Relaxed structures: Li3OCl

In Li3OCl, one O atom in 8 was replaced by N or F. All runs used one cell of 40 atoms, in which the atoms and the lattice relaxed.

Li3OCl (Pm-3m), relaxed in r2SCAN (VASP):
{"group": "Pm-3m", "cell": {"a": 3.838}, "sites": [["Cl", "1b", 0.5, 0.5, 0.5], ["Li", "3d", 0, 0, 0.5], ["O", "1a", 0, 0, 0]]}

N substituting for O in Li3OCl (Pm-3m), 1 in 8, spin-polarized, relaxed in r2SCAN (VASP):
{"group": "Pm-3m", "cell": {"a": 7.724}, "sites": [["Cl", "8g", 0.2517, 0.2517, 0.2517], ["Li", "6e", 0, 0, 0.2572], ["Li", "6f", 0.2509, 0.5, 0.5], ["Li", "12h", 0, 0.2518, 0.5], ["N", "1a", 0, 0, 0], ["O", "1b", 0.5, 0.5, 0.5], ["O", "3c", 0, 0.5, 0.5], ["O", "3d", 0, 0, 0.5]]}

N substituting for O in Li3OCl (Pm-3m), 1 in 8, spin-polarized, relaxed in PBEsol (Quantum ESPRESSO):
{"group": "Pm-3m", "cell": {"a": 7.714}, "sites": [["Cl", "8g", 0.2515, 0.2515, 0.2515], ["Li", "6e", 0, 0, 0.2567], ["Li", "6f", 0.2504, 0.5, 0.5], ["Li", "12h", 0, 0.2509, 0.5], ["N", "1a", 0, 0, 0], ["O", "1b", 0.5, 0.5, 0.5], ["O", "3c", 0, 0.5, 0.5], ["O", "3d", 0, 0, 0.5]]}

F substituting for O in Li3OCl (Pm-3m), 1 in 8, spin-polarized, relaxed in r2SCAN (VASP):
{"group": "Pm-3m", "cell": {"a": 7.748}, "sites": [["Cl", "8g", 0.2413, 0.2413, 0.2413], ["F", "1a", 0, 0, 0], ["Li", "6e", 0, 0, 0.2633], ["Li", "6f", 0.2487, 0.5, 0.5], ["Li", "12h", 0, 0.2514, 0.5], ["O", "1b", 0.5, 0.5, 0.5], ["O", "3c", 0, 0.5, 0.5], ["O", "3d", 0, 0, 0.5]]}

F substituting for O in Li3OCl (Pm-3m), 1 in 8, spin-polarized, relaxed in PBEsol (Quantum ESPRESSO):
{"group": "Pm-3m", "cell": {"a": 7.764}, "sites": [["Cl", "8g", 0.2415, 0.2415, 0.2415], ["F", "1a", 0, 0, 0], ["Li", "6e", 0, 0, 0.2643], ["Li", "6f", 0.2492, 0.5, 0.5], ["Li", "12h", 0, 0.2511, 0.5], ["O", "1b", 0.5, 0.5, 0.5], ["O", "3c", 0, 0.5, 0.5], ["O", "3d", 0, 0, 0.5]]}
